YAl3O6 (R3)

This crystal was derived from Ga2O3 (R-3c) by replacing 25% of the Ga by In in an ordered pattern, then replacing In by Y, then replacing Ga by Al.

How was it computed?
Our DFT code relaxed the cell in PBE, with our DFT code's soft PAW datasets, plane waves to 420 eV, Gaussian smearing of 0.1 eV. That geometry also served for the hybrid HSE06@PBE (GPAW). A copy was also relaxed with the machine-learned potential PET-OMat-S.

Computing times, on virtual CPUs of a shared Intel Xeon (Granite Rapids) server
Method | k-points | One run
PBE (our DFT code) | 7×7×7 | 83 s on 1 CPU
r2SCAN+D3(BJ) (our DFT code) | 7×7×7 | 53 s on 1 CPU
HSE06@PBE (GPAW) | 4×4×4 | not given
PET-OMat-S | n/a | under 1 s on 1 CPU
One run is the wall time to compute the 10-atom cell from scratch, at fixed geometry with those k-points, plus any analysis of its bands, orbitals and charges, which differs between methods.

Where are the atoms?
The crystal is trigonal (R3). Its primitive cell in POSCAR format:
YAl3O6
1.0
2.533 1.4625 4.4485
-2.533 1.4625 4.4485
0 -2.9249 4.4485
O Y Al
6 1 3
Direct
0.7602 0.414 0.0511
0.414 0.0511 0.7602
0.0511 0.7602 0.414
0.3216 0.4892 0.9365
0.9365 0.3216 0.4892
0.4892 0.9365 0.3216
0.8801 0.8801 0.8801
0.6535 0.6535 0.6535
0.1445 0.1445 0.1445
0.3494 0.3494 0.3494

Y has 6 O at 2.16 to 2.45 Å; Al has 6 O at 1.87 to 2.00 Å.

What does the calculation predict?
Property | Method and value
Band gap (eV) | PBE gives 4.95, HSE06@PBE gives 6.71
Formation energy (eV/atom) | PBE gives −3.046
Volume per atom (Å³) | PBE gives 9.89, PET-OMat-S gives 9.89
Bulk modulus (GPa) | PET-OMat-S gives 183
Harmonic-mean electron mass (m_e) | PBE gives 0.414

In PBE the gap is direct; the valence edge is mainly O p; the conduction edge is mainly O s, Al s and Y s.

What is known of its stability?
At 0 K, PET-OMat-S finds no imaginary vibration in a supercell of 80 atoms.